Crystal record: Ca3Sc2HfO9 (P-3m1)

This crystal was derived from Ba3Sc2HfO9 (P-3m1) by replacing Ba by Ca.

Method
We optimised the atoms and lattice with plane-wave r2SCAN in VASP, keeping the symmetry. For comparison we relaxed it with the machine-learned potential MACE-MPA-0.

Computing times, on virtual CPUs of a shared Intel Xeon server
Method | k-points | One run
r2SCAN (VASP) | 6×6×4 | not given
r2SCAN (GPAW) | 6×6×4 | 11 min on 8 CPUs
rMS-RPBEl (VASP) | 6×6×4 | not given
MACE-MPA-0 | n/a | under 1 s on 1 CPU
One run is the wall time to compute the 15-atom cell from scratch, at fixed geometry with those k-points, plus any analysis of its bands, orbitals and charges, which differs between methods.

A machine-learned potential finds that this structure, once disturbed, distorts and gains at least 93 meV per atom. The density of states is a broadened average over interpolated bands, and can be 20% or more from the value at the Fermi level itself.

Structure
data_Ca3Sc2HfO9
_symmetry_space_group_name_H-M 'P-3m1'
_symmetry_Int_Tables_number 164
_cell_length_a 5.743
_cell_length_b 5.743
_cell_length_c 7.142
_cell_angle_alpha 90
_cell_angle_beta 90
_cell_angle_gamma 120
loop_
_atom_site_label
_atom_site_fract_x
_atom_site_fract_y
_atom_site_fract_z
O1 0 0.5 0
O2 0.3212 0.1606 0.324
Sc1 0.6667 0.3333 0.1752
Ca1 0 0 0
Ca2 0.3333 0.6667 0.266
Hf1 0 0 0.5

Properties
Method | Formation energy (eV/atom) | Volume per atom (Å³) | Density of states within 0.4 eV of E_F (states/eV per atom)
r2SCAN | −3.139 | 13.60 | 0.71
MACE-MPA-0 | −3.026 | 13.86 | n/a

It has no band gap in r2SCAN, and the states at the Fermi level are mainly O p. The hybrid HSE06 in the program VASP has no result, as it failed a test of convergence.

Stability
At 0 K, MACE-MPA-0 finds it unstable, with imaginary vibration at the zone centre (down to 192i cm⁻¹).